Relaxed structures from a DFT study of interstitial Pd in In2O3 (Ia-3)

They can include metastable forms and reference structures, such as a clean host or a free molecule. Learned potentials proposed many of the starting structures, and made any amorphous part.

A periodic cell (In32O48Pd, charge +4), relaxed in HSE06:
81
Lattice="0 0 -10.1568 0 10.1568 0 10.1568 0 0" pbc="T T T"
In 0.012 0.044 -10.107
In 5.068 0.053 -10.084
In 7.62 2.189 -10.121
In 2.521 2.898 -10.118
In 0.035 5.101 -10.098
In 5.02 5.092 -10.113
In 7.648 7.347 -10.124
In 2.493 8.009 -10.078
O 3.636 1.367 -9.155
O 6.48 3.774 -9.239
O 8.729 8.858 -9.163
O 1.408 6.45 -9.146
O 9.183 1.459 -8.785
O 0.963 3.669 -8.784
O 6.071 6.507 -8.783
O 4.107 8.757 -8.78
O 6.418 1.005 -8.711
O 3.724 4.137 -8.688
O 8.803 6.086 -8.732
O 1.334 9.215 -8.692
In 5.055 2.53 -8
In -0.001 7.651 -7.961
In 7.311 5.03 -7.682
In 2.867 0.033 -7.597
In 7.977 0.073 -7.626
In 2.121 5.088 -7.621
In 0.003 2.553 -7.253
In 5.041 7.661 -7.255
O 1.336 0.995 -6.482
O 6.071 3.643 -6.48
O 8.797 4.142 -6.464
O 3.643 6.098 -6.507
O 6.429 9.214 -6.479
O 4.107 1.463 -6.395
O 0.885 6.512 -6.377
O 9.261 8.833 -6.449
O 8.726 1.371 -6.013
O 1.433 3.755 -6.014
O 3.657 8.828 -6.009
O 6.358 6.453 -5.818
In 4.739 4.766 -5.383
In 7.76 8.162 -5.205
In 5.059 0.038 -5.098
In 0.023 0.065 -5.051
In 2.499 2.151 -5.063
In 7.63 2.897 -5.079
In 0.009 5.051 -5.062
In 2.444 7.34 -5.115
O 3.611 3.673 -4.051
O 1.389 8.834 -4.064
O 6.475 1.368 -4.049
O 8.374 6.421 -4.044
O 6.414 4.332 -3.759
Pd 6.304 6.337 -3.813
O 0.972 1.441 -3.702
O 9.18 3.673 -3.691
O 4.291 6.4 -3.7
O 6.07 8.414 -3.731
O 3.741 0.914 -3.639
O 1.33 6.102 -3.643
O 8.801 9.206 -3.644
In 4.998 2.47 -2.809
In 10.152 7.681 -2.804
In 2.156 0.031 -2.499
In 7.313 0.026 -2.471
In 2.865 5.074 -2.49
In 8.126 4.948 -2.36
In 0.04 2.525 -2.143
In 4.911 7.794 -1.987
O 6.385 6.106 -1.738
O 8.825 0.988 -1.39
O 1.339 4.139 -1.395
O 6.053 1.419 -1.317
O 4.109 3.689 -1.323
O 9.173 6.508 -1.318
O 0.955 8.762 -1.293
O 3.668 9.294 -1.316
O 1.425 1.367 -0.936
O 8.8 3.703 -0.861
O 3.639 6.461 -0.935
O 6.475 8.833 -0.945

A periodic cell (In32O48Pd, charge +3, net moment 1 μB), relaxed in HSE06:
81
Lattice="0 0 -10.1568 0 10.1568 0 10.1568 0 0" pbc="T T T"
O 3.361 1.332 -9.162
O 6.488 3.742 -9.179
O 1.415 6.428 -9.156
O 8.706 8.756 -9.168
Pd 1.24 1.275 -8.932
O 6.429 1.007 -8.753
O 9.368 1.327 -8.801
O 1 3.386 -8.842
O 3.735 4.107 -8.772
O 6.064 6.506 -8.81
O 4.104 8.746 -8.779
O 1.341 9.37 -8.814
O 8.833 5.999 -8.743
In 5.077 2.578 -7.93
In 10.114 7.567 -7.93
In 2.238 5.078 -7.596
In 7.259 5.091 -7.61
In 7.959 10.142 -7.597
In 3.014 10.029 -7.444
In 5.124 7.591 -7.252
In 10.048 2.651 -7.072
O 1.355 0.962 -6.545
O 3.754 6.045 -6.505
O 6.433 9.196 -6.501
O 4.137 1.406 -6.433
O 6.048 3.667 -6.414
O 8.777 4.177 -6.443
O 0.99 6.497 -6.428
O 9.198 8.748 -6.429
O 1.418 3.754 -6.056
O 8.712 1.36 -6.045
O 6.518 6.426 -6.044
O 3.735 8.762 -5.966
In 5.127 0.004 -5.051
In 2.562 2.214 -5.077
In 0.003 5.118 -5.052
In 5.095 5.095 -5.07
In 2.552 7.255 -5.067
In 7.622 7.963 -5.07
In 10.147 10.15 -5.06
In 7.587 2.91 -5.042
O 6.508 1.352 -4.094
O 3.658 3.748 -4.125
O 8.733 6.43 -4.107
O 1.429 8.819 -4.133
O 3.746 0.98 -3.678
O 0.986 1.424 -3.744
O 9.195 3.669 -3.738
O 6.426 4.119 -3.652
O 1.352 6.057 -3.668
O 4.124 6.514 -3.738
O 6.06 8.729 -3.731
O 8.822 9.198 -3.635
In 5.089 2.549 -2.92
In 0 7.591 -2.934
In 2.913 5.13 -2.582
In 2.23 10.137 -2.589
In 7.221 10.148 -2.562
In 7.963 5.09 -2.547
In 10.155 2.567 -2.222
In 5.088 7.622 -2.198
O 8.741 1.002 -1.448
O 4.199 3.74 -1.41
O 1.368 4.15 -1.431
O 6.43 6.059 -1.434
O 1.001 8.682 -1.392
O 3.733 9.199 -1.404
O 5.983 1.421 -1.328
O 9.197 6.513 -1.345
O 1.388 1.362 -0.991
O 8.755 3.728 -0.966
O 3.663 6.436 -0.962
O 6.513 8.82 -0.956
In 9.874 9.869 -0.311
In 2.687 3.038 -0.186
In 7.553 2.238 -0.056
In 5.112 5.125 -0.004
In 10.155 5.088 -0.03
In 7.598 7.225 -0.014
In 2.565 7.962 -0.009
In 5.081 10.13 0

A periodic cell (In32O48Pd, charge +2, net moment 2 μB), relaxed in HSE06:
81
Lattice="0 0 -10.1568 0 10.1568 0 10.1568 0 0" pbc="T T T"
In 2.56 7.951 -10.154
O 3.575 1.346 -9.196
O 6.495 3.742 -9.186
O 1.42 6.417 -9.174
O 8.697 8.774 -9.17
Pd 1.261 1.264 -8.899
O 9.211 1.402 -8.807
O 0.966 3.573 -8.815
O 3.74 4.12 -8.766
O 6.061 6.504 -8.814
O 4.13 8.722 -8.791
O 1.353 9.212 -8.762
O 6.419 0.989 -8.744
O 8.823 6.027 -8.735
In 5.072 2.551 -7.957
In 10.143 7.593 -7.941
In 7.953 0.009 -7.603
In 2.205 5.07 -7.612
In 7.254 5.088 -7.62
In 3.025 10.022 -7.491
In 5.117 7.585 -7.254
In 10.022 2.672 -7.136
O 1.347 0.966 -6.589
O 3.739 6.036 -6.509
O 6.429 9.193 -6.5
O 4.121 1.397 -6.423
O 6.037 3.654 -6.424
O 8.762 4.186 -6.436
O 0.977 6.494 -6.42
O 9.19 8.753 -6.43
O 8.722 1.372 -6.032
O 1.397 3.739 -6.042
O 6.511 6.419 -6.043
O 3.726 8.762 -5.977
In 5.116 0.001 -5.053
In 10.153 0.002 -5.081
In 2.551 2.205 -5.091
In 5.082 5.082 -5.08
In 2.543 7.253 -5.075
In 7.623 7.963 -5.077
In 7.585 2.909 -5.045
In 0.002 5.11 -5.047
O 6.505 1.348 -4.102
O 3.654 3.738 -4.126
O 8.729 6.428 -4.103
O 1.428 8.822 -4.136
O 3.743 0.976 -3.669
O 0.989 1.419 -3.744
O 9.193 3.662 -3.733
O 6.42 4.12 -3.652
O 1.349 6.06 -3.658
O 4.12 6.51 -3.743
O 6.06 8.729 -3.734
O 8.822 9.199 -3.649
In 5.089 2.542 -2.909
In 10.151 7.602 -2.926
In 2.909 5.116 -2.578
In 2.222 10.142 -2.57
In 7.238 10.151 -2.56
In 7.963 5.085 -2.539
In 0.009 2.558 -2.211
In 5.086 7.622 -2.2
O 8.774 0.993 -1.465
O 4.187 3.726 -1.401
O 1.373 4.128 -1.44
O 6.429 6.06 -1.434
O 0.995 8.695 -1.39
O 3.734 9.188 -1.41
O 6.028 1.427 -1.341
O 9.2 6.512 -1.341
O 8.753 3.733 -0.973
O 3.663 6.428 -0.97
O 6.514 8.821 -0.963
O 1.4 1.351 -0.949
In 9.91 9.907 -0.256
In 2.673 3.023 -0.141
In 7.594 2.222 -0.021
In 0.003 5.08 -0.01
In 5.111 5.115 -0.004
In 7.603 7.237 -0.012
In 5.082 10.152 -0.004

A periodic cell (In32O48Pd, charge +1, net moment 1 μB), relaxed in HSE06:
81
Lattice="0 0 -10.1568 0 10.1568 0 10.1568 0 0" pbc="T T T"
In 2.556 7.963 -10.146
O 3.61 1.353 -9.205
O 6.494 3.748 -9.191
O 1.418 6.429 -9.178
O 8.714 8.797 -9.192
Pd 1.216 1.373 -8.888
O 9.159 1.436 -8.789
O 0.939 3.636 -8.804
O 3.728 4.116 -8.785
O 6.056 6.511 -8.816
O 4.112 8.735 -8.786
O 6.412 0.982 -8.744
O 8.814 6.046 -8.732
O 1.339 9.216 -8.743
In 5.063 2.547 -7.973
In 10.151 7.615 -7.952
In 7.955 0.009 -7.614
In 2.193 5.064 -7.629
In 7.262 5.084 -7.623
In 2.96 10.067 -7.5
In 5.101 7.596 -7.262
In 10.068 2.612 -7.088
O 3.733 6.032 -6.518
O 6.43 9.185 -6.506
O 1.382 0.896 -6.385
O 4.133 1.405 -6.43
O 6.038 3.654 -6.433
O 8.775 4.16 -6.448
O 0.973 6.496 -6.425
O 9.177 8.74 -6.426
O 8.709 1.35 -6.018
O 1.413 3.74 -6.033
O 6.504 6.416 -6.048
O 3.712 8.77 -5.995
In 5.115 0.002 -5.073
In 2.547 2.184 -5.068
In 7.587 2.904 -5.054
In -0.001 5.107 -5.06
In 5.076 5.075 -5.091
In 2.542 7.253 -5.084
In 7.619 7.956 -5.079
In 10.147 10.135 -5.05
O 6.512 1.343 -4.101
O 3.657 3.732 -4.122
O 8.729 6.422 -4.103
O 1.429 8.789 -4.105
O 0.957 1.425 -3.764
O 3.764 0.966 -3.674
O 9.187 3.666 -3.739
O 6.418 4.118 -3.659
O 1.349 6.045 -3.666
O 4.121 6.506 -3.749
O 6.059 8.73 -3.737
O 8.816 9.176 -3.633
In 5.093 2.536 -2.909
In 0.001 7.588 -2.905
In 2.909 5.114 -2.574
In 2.23 10.139 -2.588
In 7.962 5.077 -2.537
In 7.247 10.15 -2.549
In 0.026 2.553 -2.227
In 5.083 7.623 -2.201
O 8.788 0.989 -1.455
O 4.187 3.723 -1.405
O 1.37 4.148 -1.436
O 6.429 6.061 -1.433
O 0.996 8.68 -1.372
O 3.743 9.179 -1.416
O 6.037 1.428 -1.341
O 9.191 6.501 -1.339
O 1.483 1.359 -1.136
O 8.754 3.729 -0.981
O 3.662 6.431 -0.972
O 6.506 8.821 -0.964
In 2.659 2.976 -0.17
In 9.995 9.973 -0.223
In 5.072 0 0
In 7.605 2.217 -0.009
In -0.001 5.078 0
In 5.101 5.115 -0.003
In 7.608 7.255 -0.009

A periodic cell (In32O48Pd), relaxed in HSE06:
81
Lattice="0 0 -10.1568 0 10.1568 0 10.1568 0 0" pbc="T T T"
In 2.544 2.891 -10.153
O 8.754 8.789 -9.253
O 3.731 1.37 -9.243
O 6.492 3.734 -9.206
O 1.423 6.402 -9.227
O 1.43 9.229 -8.862
O 9.165 1.438 -8.843
O 0.962 3.674 -8.836
O 8.768 5.97 -8.815
O 6.041 6.498 -8.823
O 4.16 8.719 -8.842
O 6.446 0.951 -8.742
O 3.731 4.111 -8.74
In 10.106 7.454 -8.074
In 5.11 2.548 -7.985
In 3.034 0.016 -7.699
In 2.191 5.066 -7.614
In 7.241 5.087 -7.628
In 7.963 10.116 -7.62
In 10.113 2.581 -7.3
In 5.075 7.616 -7.269
O 1.547 1.217 -6.784
Pd 0.444 9.655 -6.796
O 8.788 4.143 -6.515
O 3.704 6.079 -6.514
O 0.957 6.466 -6.454
O 8.961 8.405 -6.545
O 6.396 9.197 -6.49
O 4.198 1.431 -6.431
O 6.018 3.691 -6.435
O 3.66 8.836 -6.061
O 8.663 1.401 -6.02
O 1.395 3.758 -6.036
O 6.455 6.406 -6.049
In 5.087 0.009 -5.078
In 2.574 2.217 -5.144
In 7.559 2.935 -5.085
In 5.025 5.1 -5.094
In 10.136 5.087 -5.086
In 2.472 7.345 -5.113
In 7.555 7.909 -5.053
In 9.912 0.221 -4.612
O 6.498 1.352 -4.082
O 3.645 3.746 -4.125
O 8.717 6.409 -4.091
O 1.404 8.845 -4.005
O 4.065 6.525 -3.759
O 3.729 0.992 -3.678
O 1.031 1.541 -3.698
O 9.161 3.651 -3.742
O 6.385 4.131 -3.666
O 1.328 6.055 -3.681
O 6.014 8.736 -3.733
O 8.713 9.114 -3.547
In 5.063 2.555 -2.89
In 0.018 7.588 -2.859
In 2.873 5.093 -2.57
In 7.941 5.076 -2.552
In 2.235 0.011 -2.514
In 7.2 0.011 -2.499
In 0.002 2.6 -2.164
In 5.053 7.607 -2.215
O 8.828 0.98 -1.48
O 4.095 3.671 -1.36
O 1.351 4.129 -1.434
O 6.403 6.049 -1.438
O 9.18 6.483 -1.352
O 3.759 9.193 -1.426
O 6.041 1.445 -1.336
O 0.969 8.738 -1.345
O 1.428 1.365 -0.978
O 8.715 3.738 -0.984
O 3.649 6.422 -0.988
O 6.484 8.803 -0.979
In 0.002 0.007 -0.025
In 7.62 2.194 -0.006
In 5.065 5.081 -0.01
In 10.156 5.058 -0.036
In 7.6 7.262 -0.032
In 2.547 7.962 -0.029
In 5.109 10.152 -0.01

A periodic cell (In32O48Pd, charge +4), relaxed in DD-RSH-CAM:
81
Lattice="0 0 -10.1568 0 10.1568 0 10.1568 0 0" pbc="T T T"
In 0.014 0.045 -10.105
In 5.069 0.049 -10.081
In 7.622 2.19 -10.127
In 2.518 2.895 -10.116
In 0.037 5.101 -10.103
In 5.01 5.081 -10.105
In 7.658 7.351 -10.118
In 2.494 8.006 -10.077
O 3.644 1.367 -9.158
O 6.472 3.763 -9.244
O 8.741 8.856 -9.156
O 1.401 6.454 -9.142
O 9.18 1.453 -8.782
O 0.961 3.676 -8.784
O 6.072 6.495 -8.774
O 4.103 8.761 -8.769
O 6.422 1.009 -8.717
O 3.714 4.127 -8.699
O 8.798 6.084 -8.744
O 1.338 9.211 -8.697
In 5.053 2.527 -8
In 10.15 7.654 -7.959
In 7.312 5.016 -7.7
In 2.863 0.035 -7.601
In 7.974 0.073 -7.625
In 2.121 5.085 -7.625
In 0.004 2.549 -7.257
In 5.037 7.658 -7.243
O 1.336 0.992 -6.474
O 6.063 3.653 -6.492
O 8.791 4.14 -6.465
O 3.629 6.092 -6.499
O 6.425 9.221 -6.469
O 4.095 1.454 -6.406
O 0.878 6.503 -6.387
O 9.243 8.834 -6.443
O 8.73 1.381 -6.017
O 1.422 3.744 -6.025
O 3.655 8.822 -6.011
O 6.333 6.465 -5.785
In 4.755 4.786 -5.365
In 7.745 8.175 -5.185
In 5.049 0.048 -5.11
In 0.018 0.068 -5.051
In 2.495 2.152 -5.066
In 7.627 2.907 -5.083
In 0.017 5.04 -5.07
In 2.425 7.341 -5.13
O 3.621 3.66 -4.059
O 1.377 8.829 -4.066
O 6.464 1.377 -4.048
O 8.354 6.436 -4.03
O 6.43 4.369 -3.787
Pd 6.309 6.357 -3.802
O 0.977 1.434 -3.697
O 9.186 3.683 -3.695
O 1.34 6.103 -3.655
O 4.321 6.37 -3.687
O 6.084 8.402 -3.714
O 3.732 0.909 -3.647
O 8.801 9.217 -3.64
In 4.986 2.455 -2.809
In 0.001 7.69 -2.799
In 2.159 0.025 -2.496
In 7.319 0.033 -2.461
In 2.875 5.068 -2.492
In 8.142 4.965 -2.371
In 0.04 2.527 -2.145
In 4.933 7.779 -1.978
O 6.402 6.118 -1.755
O 8.824 0.994 -1.378
O 1.349 4.135 -1.39
O 6.051 1.407 -1.322
O 4.107 3.687 -1.33
O 9.185 6.511 -1.319
O 0.962 8.773 -1.294
O 3.675 9.276 -1.315
O 1.421 1.37 -0.94
O 8.804 3.706 -0.875
O 3.651 6.457 -0.93
O 6.478 8.832 -0.933

A periodic cell (In32O48Pd, charge +3, net moment 1 μB), relaxed in DD-RSH-CAM:
81
Lattice="0 0 -10.1568 0 10.1568 0 10.1568 0 0" pbc="T T T"
O 3.347 1.343 -9.153
O 6.481 3.737 -9.179
O 1.407 6.433 -9.155
O 8.714 8.747 -9.174
Pd 1.246 1.277 -8.93
O 6.436 1.007 -8.762
O 9.397 1.309 -8.793
O 1.01 3.369 -8.833
O 3.734 4.112 -8.773
O 8.826 5.997 -8.75
O 6.065 6.497 -8.807
O 4.103 8.755 -8.779
O 1.348 9.395 -8.828
In 5.081 2.583 -7.928
In 10.107 7.558 -7.93
In 2.24 5.082 -7.59
In 7.26 5.09 -7.608
In 7.964 10.137 -7.596
In 3.023 10.039 -7.449
In 5.124 7.592 -7.253
In 10.056 2.648 -7.063
O 1.365 0.969 -6.544
O 3.751 6.05 -6.496
O 6.439 9.193 -6.495
O 4.144 1.403 -6.435
O 6.053 3.676 -6.417
O 8.777 4.167 -6.439
O 0.99 6.492 -6.431
O 9.199 8.752 -6.436
O 1.415 3.753 -6.053
O 8.721 1.362 -6.047
O 6.511 6.431 -6.047
O 3.736 8.764 -5.977
In 2.564 2.213 -5.073
In 0.002 5.118 -5.051
In 5.095 5.095 -5.07
In 2.554 7.257 -5.066
In 7.621 7.964 -5.071
In 10.151 10.146 -5.061
In 5.126 0.002 -5.05
In 7.588 2.909 -5.041
O 6.499 1.356 -4.093
O 3.666 3.744 -4.122
O 8.74 6.434 -4.107
O 1.425 8.815 -4.13
O 3.74 0.981 -3.683
O 0.986 1.418 -3.738
O 9.193 3.675 -3.731
O 6.43 4.116 -3.659
O 1.356 6.06 -3.675
O 4.12 6.506 -3.733
O 6.06 8.735 -3.729
O 8.817 9.193 -3.647
In 5.087 2.551 -2.92
In 0 7.591 -2.936
In 2.911 5.13 -2.582
In 2.225 10.138 -2.588
In 7.221 10.147 -2.566
In 7.962 5.091 -2.55
In 10.152 2.564 -2.217
In 5.088 7.62 -2.199
O 8.733 0.993 -1.436
O 4.188 3.741 -1.41
O 1.368 4.151 -1.421
O 6.433 6.058 -1.428
O 9.19 6.505 -1.352
O 0.993 8.691 -1.396
O 3.726 9.199 -1.4
O 5.982 1.413 -1.336
O 1.375 1.369 -0.977
O 8.759 3.72 -0.967
O 3.67 6.442 -0.966
O 6.506 8.813 -0.964
In 9.879 9.874 -0.302
In 2.681 3.048 -0.177
In 7.544 2.237 -0.065
In 5.112 5.125 -0.006
In 10.149 5.09 -0.035
In 7.594 7.222 -0.015
In 2.564 7.966 -0.015
In 5.084 10.125 -0.007

A periodic cell (In32O48Pd, charge +2, net moment 2 μB), relaxed in DD-RSH-CAM:
81
Lattice="0 0 -10.1568 0 10.1568 0 10.1568 0 0" pbc="T T T"
O 3.571 1.354 -9.19
O 6.489 3.738 -9.185
O 1.414 6.42 -9.174
O 8.706 8.769 -9.175
Pd 1.265 1.268 -8.895
O 6.422 0.989 -8.751
O 9.224 1.392 -8.802
O 0.972 3.568 -8.807
O 3.737 4.119 -8.772
O 6.063 6.496 -8.81
O 4.128 8.729 -8.787
O 1.359 9.225 -8.772
O 8.819 6.031 -8.74
In 5.074 2.551 -7.958
In 10.146 7.595 -7.945
In 7.956 0.007 -7.606
In 2.204 5.072 -7.612
In 7.254 5.088 -7.619
In 3.034 10.021 -7.489
In 5.118 7.584 -7.253
In 10.021 2.675 -7.127
O 1.355 0.972 -6.593
O 3.735 6.039 -6.503
O 6.435 9.19 -6.495
O 4.12 1.391 -6.426
O 6.04 3.66 -6.428
O 8.759 4.18 -6.43
O 0.978 6.489 -6.424
O 9.189 8.758 -6.436
O 8.729 1.376 -6.034
O 1.392 3.736 -6.042
O 6.504 6.423 -6.046
O 3.731 8.759 -5.983
In -0.001 0 -5.084
In 5.116 -0.001 -5.052
In 2.551 2.203 -5.089
In 5.082 5.082 -5.08
In 2.545 7.253 -5.075
In 7.622 7.963 -5.078
In 7.584 2.909 -5.044
In 0 5.11 -5.047
O 6.496 1.352 -4.1
O 3.66 3.734 -4.123
O 8.735 6.432 -4.101
O 1.423 8.818 -4.132
O 3.739 0.977 -3.674
O 0.989 1.413 -3.741
O 9.191 3.668 -3.728
O 6.423 4.116 -3.659
O 1.353 6.062 -3.667
O 4.117 6.503 -3.74
O 6.062 8.735 -3.73
O 8.819 9.196 -3.658
In 5.089 2.543 -2.909
In 10.151 7.6 -2.928
In 2.91 5.117 -2.579
In 2.218 10.145 -2.568
In 7.236 10.151 -2.562
In 7.963 5.084 -2.54
In 0.007 2.556 -2.207
In 5.085 7.622 -2.2
O 8.77 0.987 -1.457
O 4.181 3.731 -1.404
O 1.377 4.126 -1.434
O 6.433 6.062 -1.427
O 0.99 8.703 -1.395
O 3.728 9.188 -1.405
O 6.031 1.421 -1.344
O 9.197 6.504 -1.344
O 8.759 3.727 -0.974
O 3.669 6.434 -0.972
O 6.505 8.818 -0.966
O 1.391 1.357 -0.937
In 9.908 9.904 -0.259
In 2.676 3.032 -0.143
In 7.596 2.218 -0.018
In 0.002 5.078 -0.007
In 5.112 5.115 -0.007
In 7.601 7.235 -0.011
In 2.557 7.954 0.001
In 5.079 10.154 -0.006

A periodic cell (In32O48Pd, charge +1, net moment 1 μB), relaxed in DD-RSH-CAM:
81
Lattice="0 0 -10.1568 0 10.1568 0 10.1568 0 0" pbc="T T T"
In 10.156 5.075 -10.155
In 2.554 7.965 -10.148
O 3.614 1.36 -9.203
O 6.489 3.743 -9.19
O 1.412 6.433 -9.179
O 8.719 8.79 -9.193
Pd 1.221 1.372 -8.882
O 6.415 0.981 -8.75
O 9.163 1.425 -8.784
O 0.946 3.639 -8.8
O 3.727 4.115 -8.789
O 6.056 6.502 -8.812
O 4.11 8.74 -8.784
O 8.809 6.048 -8.739
O 1.344 9.216 -8.749
In 5.066 2.545 -7.974
In 10.152 7.614 -7.954
In 7.957 0.009 -7.615
In 2.191 5.067 -7.63
In 7.261 5.084 -7.622
In 2.965 10.065 -7.501
In 5.101 7.596 -7.262
In 10.062 2.619 -7.091
O 3.728 6.035 -6.511
O 6.434 9.184 -6.499
O 1.387 0.905 -6.389
O 4.131 1.397 -6.434
O 6.04 3.661 -6.436
O 8.771 4.157 -6.44
O 0.975 6.491 -6.428
O 9.177 8.746 -6.431
O 6.498 6.421 -6.05
O 8.718 1.357 -6.021
O 1.402 3.735 -6.037
O 3.716 8.767 -6.001
In 5.114 0 -5.072
In 2.546 2.182 -5.068
In 7.586 2.905 -5.053
In 5.076 5.076 -5.09
In 10.155 5.108 -5.059
In 2.542 7.255 -5.083
In 7.62 7.957 -5.08
In 10.154 10.137 -5.055
O 6.503 1.347 -4.1
O 3.663 3.728 -4.121
O 8.736 6.428 -4.1
O 1.425 8.789 -4.1
O 0.959 1.419 -3.76
O 3.758 0.969 -3.679
O 9.185 3.672 -3.734
O 6.422 4.115 -3.665
O 1.353 6.048 -3.672
O 4.117 6.5 -3.745
O 6.062 8.736 -3.733
O 8.815 9.177 -3.644
In 5.093 2.537 -2.909
In 0.002 7.589 -2.906
In 2.91 5.114 -2.575
In 2.226 10.146 -2.582
In 7.247 10.151 -2.551
In 7.963 5.077 -2.538
In 0.023 2.551 -2.225
In 5.083 7.623 -2.2
O 8.787 0.981 -1.444
O 4.181 3.726 -1.408
O 1.375 4.143 -1.43
O 6.433 6.062 -1.428
O 0.992 8.691 -1.375
O 3.738 9.178 -1.411
O 6.041 1.422 -1.346
O 9.19 6.493 -1.343
O 1.473 1.366 -1.129
O 8.759 3.723 -0.983
O 3.669 6.436 -0.974
O 6.5 8.817 -0.968
In 2.662 2.981 -0.168
In 9.994 9.969 -0.217
In 5.071 0.002 -0.001
In 7.608 2.212 -0.004
In 5.102 5.113 -0.006
In 7.607 7.251 -0.009

A periodic cell (In32O48Pd), relaxed in DD-RSH-CAM:
81
Lattice="0 0 -10.1568 0 10.1568 0 10.1568 0 0" pbc="T T T"
In 2.545 2.894 -10.154
O 8.759 8.786 -9.251
O 3.735 1.375 -9.239
O 6.483 3.728 -9.204
O 1.408 6.411 -9.223
O 1.433 9.225 -8.868
O 6.446 0.956 -8.752
O 9.162 1.431 -8.836
O 0.964 3.683 -8.832
O 8.765 5.977 -8.819
O 6.043 6.491 -8.819
O 4.158 8.732 -8.836
O 3.726 4.112 -8.747
In 10.1 7.454 -8.07
In 5.108 2.55 -7.984
In 3.029 0.02 -7.701
In 2.189 5.07 -7.614
In 7.241 5.085 -7.629
In 7.953 10.121 -7.622
In 10.122 2.579 -7.299
In 5.072 7.616 -7.269
O 1.55 1.212 -6.774
Pd 0.436 9.664 -6.801
O 8.96 8.422 -6.559
O 8.787 4.139 -6.511
O 3.702 6.077 -6.506
O 0.96 6.465 -6.457
O 6.395 9.195 -6.486
O 4.195 1.424 -6.436
O 6.025 3.694 -6.439
O 6.447 6.411 -6.054
O 3.661 8.83 -6.066
O 8.674 1.402 -6.013
O 1.391 3.757 -6.039
In 5.084 0.007 -5.08
In 2.572 2.218 -5.142
In 7.564 2.933 -5.084
In 5.03 5.098 -5.094
In 10.139 5.088 -5.088
In 2.478 7.338 -5.107
In 7.56 7.91 -5.065
In 9.923 0.213 -4.61
O 6.489 1.354 -4.082
O 3.654 3.742 -4.124
O 8.723 6.414 -4.091
O 1.405 8.835 -3.994
O 4.07 6.511 -3.751
O 3.724 0.993 -3.684
O 1.024 1.529 -3.691
O 9.162 3.661 -3.736
O 6.394 4.125 -3.673
O 1.33 6.056 -3.684
O 6.019 8.738 -3.733
O 8.712 9.121 -3.561
In 5.064 2.553 -2.893
In 0.016 7.588 -2.859
In 2.874 5.092 -2.568
In 7.944 5.078 -2.552
In 2.234 0.009 -2.512
In 7.2 0.008 -2.502
In 0.002 2.599 -2.161
In 5.054 7.609 -2.213
O 8.822 0.982 -1.471
O 4.095 3.677 -1.365
O 1.351 4.126 -1.427
O 6.409 6.051 -1.431
O 9.178 6.476 -1.357
O 3.754 9.19 -1.42
O 6.045 1.435 -1.342
O 0.969 8.744 -1.348
O 1.423 1.37 -0.979
O 8.723 3.734 -0.985
O 3.655 6.428 -0.989
O 6.478 8.802 -0.982
In 0.004 0.005 -0.024
In 7.62 2.193 -0.006
In 5.065 5.081 -0.011
In 10.153 5.059 -0.034
In 7.599 7.262 -0.033
In 2.544 7.965 -0.028
In 5.106 10.154 -0.012

A periodic cell (In32O48Pd, charge +4), relaxed in r2SCAN:
81
Lattice="0 0 -10.1568 0 10.1568 0 10.1568 0 0" pbc="T T T"
In 0.016 0.048 -10.103
In 5.072 0.054 -10.082
In 7.621 2.184 -10.122
In 2.524 2.902 -10.116
In 0.037 5.106 -10.1
In 5.022 5.104 -10.114
In 7.644 7.347 -10.131
In 2.49 8.012 -10.076
O 6.485 3.779 -9.251
O 3.632 1.365 -9.159
O 8.724 8.862 -9.169
O 1.417 6.449 -9.146
O 9.19 1.468 -8.787
O 0.959 3.666 -8.786
O 6.07 6.512 -8.785
O 4.112 8.753 -8.783
O 6.416 1.006 -8.702
O 3.725 4.149 -8.682
O 8.802 6.087 -8.732
O 1.333 9.222 -8.683
In 5.053 2.536 -8.003
In 10.155 7.653 -7.966
In 7.312 5.03 -7.678
In 2.868 0.036 -7.594
In 7.978 0.075 -7.629
In 2.118 5.087 -7.615
In 5.043 7.656 -7.256
In 0.003 2.557 -7.25
O 1.333 0.992 -6.485
O 6.077 3.631 -6.481
O 8.8 4.147 -6.46
O 3.639 6.107 -6.519
O 9.272 8.838 -6.453
O 6.431 9.215 -6.49
O 4.116 1.47 -6.394
O 0.868 6.516 -6.372
O 8.72 1.367 -6.008
O 1.438 3.757 -6.003
O 3.658 8.833 -6.005
O 6.364 6.44 -5.854
In 4.738 4.768 -5.383
In 7.768 8.144 -5.22
In 5.071 0.037 -5.099
In 2.503 2.15 -5.064
In 7.625 2.892 -5.074
In 2.442 7.343 -5.12
In 0.02 0.07 -5.046
In 0.006 5.051 -5.047
O 1.385 8.833 -4.065
O 6.478 1.366 -4.05
O 3.601 3.67 -4.043
O 8.405 6.408 -4.043
O 6.409 4.3 -3.756
Pd 6.304 6.345 -3.811
O 0.973 1.449 -3.702
O 9.183 3.661 -3.688
O 4.259 6.398 -3.711
O 6.073 8.445 -3.742
O 3.747 0.901 -3.634
O 1.331 6.102 -3.639
O 8.8 9.204 -3.648
In 5 2.475 -2.806
In 10.143 7.676 -2.803
In 2.152 0.029 -2.499
In 7.314 0.02 -2.476
In 2.862 5.077 -2.495
In 8.114 4.929 -2.348
In 0.042 2.523 -2.139
In 4.9 7.8 -2.007
O 6.377 6.104 -1.71
O 8.829 0.982 -1.395
O 1.336 4.144 -1.399
O 6.054 1.418 -1.318
O 4.114 3.691 -1.318
O 9.172 6.505 -1.318
O 0.949 8.756 -1.289
O 3.666 9.303 -1.313
O 1.436 1.364 -0.93
O 3.63 6.464 -0.934
O 6.471 8.832 -0.946
O 8.807 3.697 -0.845
